Relaxed structures: CaSnTe2

In CaSnTe2, every Te atom was replaced by S or Se. Each began in the structure of CaSnTe2, and the atoms and the lattice relaxed within its symmetry.

CaSnTe2 (P4/mmm), relaxed in MS2 (GPAW):
{"group": "P4/mmm", "cell": {"a": 4.482, "c": 6.325}, "sites": [["Ca", "1a", 0, 0, 0], ["Sn", "1d", 0.5, 0.5, 0.5], ["Te", "1b", 0, 0, 0.5], ["Te", "1c", 0.5, 0.5, 0]]}

CaSnS2 (P4/mmm), relaxed in MS2 (GPAW):
{"group": "P4/mmm", "cell": {"a": 4.064, "c": 5.743}, "sites": [["Ca", "1a", 0, 0, 0], ["S", "1b", 0, 0, 0.5], ["S", "1c", 0.5, 0.5, 0], ["Sn", "1d", 0.5, 0.5, 0.5]]}
